Relaxed structures: SnGeSi

Films of SnGeSi with (100) faces were cut to different thicknesses. Hydrogen caps every broken bond. Indices refer to the conventional cell of the ordered crystal (C2/m). The in-plane lattice was held at the bulk's, and all atoms relaxed.

SnGeSi (C2/m), relaxed in PBEsol (GPAW):
{"group": "C2/m", "cell": {"a": 13.725, "b": 4.135, "c": 5.899, "beta": 115.02}, "sites": [["Ge", "4i", 0.0871, 0, 0.6851], ["Si", "4i", 0.2441, 0, 0.6008], ["Sn", "4i", 0.0943, 0.5, 0.9619]]}

The (100) surface of SnGeSi (C2/m), 6.2 Å film, hydrogen-capped, relaxed in PBEsol (GPAW):
10
Lattice="4.1353 0 0 0 5.8991 0 0 0 19.7971" pbc="T T F"
H 2.068 5.795 6.43
H 0 3.205 6.659
Sn 2.068 0.779 7.914
Ge 0 2.339 7.962
Si 0 3.763 9.884
Si 2.068 5.038 9.913
Ge 2.068 0.564 11.835
Sn 0 2.124 11.883
H 2.068 5.597 13.138
H 0 3.007 13.367

The (100) surface of SnGeSi (C2/m), 12.4 Å film, hydrogen-capped, relaxed in PBEsol (GPAW):
16
Lattice="4.1353 0 0 0 5.8991 0 0 0 26.0155" pbc="T T F"
H 2.068 5.74 6.505
H 0 3.158 6.591
Ge 0 2.34 7.925
Sn 2.068 0.779 7.959
Si 0 3.764 9.844
Si 2.068 5.031 9.963
Sn 0 2.129 11.846
Ge 2.068 0.54 11.923
Ge 2.068 5.266 14.092
Sn 0 3.676 14.169
Si 2.068 0.774 16.052
Si 0 2.041 16.171
Ge 0 3.465 18.09
Sn 2.068 5.026 18.057
H 0 2.647 19.424
H 2.068 0.065 19.51

The (100) surface of SnGeSi (C2/m), 18.7 Å film, hydrogen-capped, relaxed in PBEsol (GPAW):
22
Lattice="4.1353 0 0 0 5.8991 0 0 0 32.234" pbc="T T F"
H 2.068 5.753 6.488
H 0 3.17 6.605
Sn 2.068 0.78 7.949
Ge 0 2.341 7.933
Si 0 3.765 9.853
Si 2.068 5.033 9.952
Ge 2.068 0.543 11.908
Sn 0 2.135 11.864
Ge 2.068 5.269 14.075
Sn 0 3.68 14.199
Si 2.068 0.776 16.03
Si 0 2.033 16.204
Sn 2.068 5.028 18.035
Ge 0 3.439 18.159
Ge 0 2.266 20.326
Sn 2.068 0.674 20.37
Si 0 3.675 22.282
Si 2.068 4.943 22.381
Ge 2.068 0.468 24.301
Sn 0 2.029 24.285
H 2.068 5.538 25.629
H 0 2.955 25.746
